Relaxed structures: CO2

Hydrostatic pressure was applied to CO2. The atoms and the lattice relaxed at each pressure.

CO2 (Cmce), relaxed in r2SCAN+D4 (VASP):
{"group": "Cmce", "cell": {"a": 5.32, "b": 4.774, "c": 6.427}, "sites": [["C", "4a", 0, 0, 0], ["O", "8f", 0, 0.1975, 0.893]]}

CO2 (Cmce), at 0.5 GPa, relaxed in r2SCAN+D4 (VASP):
{"group": "Cmce", "cell": {"a": 5.233, "b": 4.71, "c": 6.37}, "sites": [["C", "4a", 0, 0, 0], ["O", "8f", 0, 0.1999, 0.8918]]}

CO2 (Cmce), at 1 GPa, relaxed in HSE06+D3 (VASP) (doubtful: two programs disagree under rVV10):
{"group": "Cmce", "cell": {"a": 5.365, "b": 4.797, "c": 6.406}, "sites": [["C", "4a", 0, 0, 0], ["O", "8f", 0, 0.1957, 0.8933]]}

CO2 (Cmce), at 1 GPa, relaxed in r2SCAN+D3(BJ) (our DFT code) (doubtful: two programs disagree under rVV10):
{"group": "Cmce", "cell": {"a": 5.189, "b": 4.682, "c": 6.358}, "sites": [["C", "4a", 0, 0, 0], ["O", "8f", 0, 0.1991, 0.8916]]}

CO2 (Cmce), at 1 GPa, relaxed in r2SCAN+D4 (VASP):
{"group": "Cmce", "cell": {"a": 5.164, "b": 4.664, "c": 6.321}, "sites": [["C", "4a", 0, 0, 0], ["O", "8f", 0, 0.2015, 0.8907]]}

CO2 (Cmce), at 2 GPa, relaxed in r2SCAN+D3(BJ) (our DFT code) (doubtful: two programs disagree under rVV10):
{"group": "Cmce", "cell": {"a": 5.08, "b": 4.596, "c": 6.279}, "sites": [["C", "4a", 0, 0, 0], ["O", "8f", 0, 0.2025, 0.89]]}

CO2 (Cmce), at 2 GPa, relaxed in r2SCAN+D4 (VASP):
{"group": "Cmce", "cell": {"a": 5.064, "b": 4.583, "c": 6.249}, "sites": [["C", "4a", 0, 0, 0], ["O", "8f", 0, 0.2048, 0.8894]]}
